Relaxed structures: Y2Al2GeSi

The amount of As in Y2Al2GeSi was varied, by putting it in place of one Ge atom in cells of 36 and 24 atoms. In each cell the atoms and the lattice relaxed.

As substituting for Ge in Y2Al2GeSi (C2/m), 16.7% As, relaxed in PBE:
36
Lattice="-0.7552 6.0676 -7.7009 -0.7552 -6.0676 -7.7009 -7.746 6.0676 -0.0254" pbc="T T T"
Y -3.939 2.021 -14.886
Si -5.347 4.045 -13.31
Y -2.627 -0.003 -12.065
Al -5.006 2.017 -11.573
Y -7.373 4.045 -11.076
Y -7.382 8.091 -11.065
Si -4.672 -0.008 -9.818
Si -4.647 4.045 -9.826
Al -2.933 -2.023 -9.62
Al -2.952 1.986 -9.626
Al -2.952 6.105 -9.626
Ge -1.093 -4.045 -9.477
Ge -1.093 0 -9.477
As -1.082 4.045 -9.48
Y -6.075 2.025 -8.24
Y -6.075 6.065 -8.24
Al -0.76 -2.023 -7.694
Al -8.497 0.036 -7.701
Al -8.497 8.054 -7.701
Y -3.184 0.001 -7.185
Y -3.168 4.045 -7.205
Ge -8.157 10.113 -5.972
Ge -8.163 2.031 -5.942
Ge -8.163 6.059 -5.942
Al -6.323 0.005 -5.803
Al -6.329 4.045 -5.803
Al -6.323 8.085 -5.803
Si -4.592 2.026 -5.61
Si -4.592 6.064 -5.61
Y -1.87 -2.023 -4.353
Y -1.872 2.026 -4.364
Al -4.251 0.005 -3.872
Al -4.25 4.045 -3.867
Y -6.627 6.067 -3.364
Si -3.917 2.03 -2.118
Y -5.326 4.045 -0.539

As substituting for Ge in Y2Al2GeSi (C2/m), 25% As, relaxed in PBE:
24
Lattice="-0.7545 2.0259 -7.6956 -7.7423 -2.0254 -0.0249 -0.0004 8.1031 -0.0001" pbc="T T T"
Al -0.754 2.061 -7.668
Al -0.754 6.042 -7.671
Y -3.186 4.049 -7.177
Y -3.166 8.104 -7.201
Ge -8.15 6.072 -5.967
Ge -8.161 2.031 -5.93
Al -6.316 4.049 -5.798
Al -6.322 8.107 -5.8
Si -4.593 2.02 -5.603
Si -4.584 6.085 -5.611
Y -1.874 2.02 -4.361
Y -1.868 6.085 -4.348
Al -4.25 0.004 -3.867
Al -4.251 4.048 -3.871
Y -6.626 2.016 -3.358
Y -6.608 6.087 -3.376
Si -3.922 2.029 -2.113
Si -3.889 6.073 -2.126
Al -2.2 0.036 -1.919
Al -2.198 4.016 -1.919
Ge -0.339 2.024 -1.775
As -0.324 6.081 -1.782
Y -5.318 -0.005 -0.537
Y -5.325 4.06 -0.541
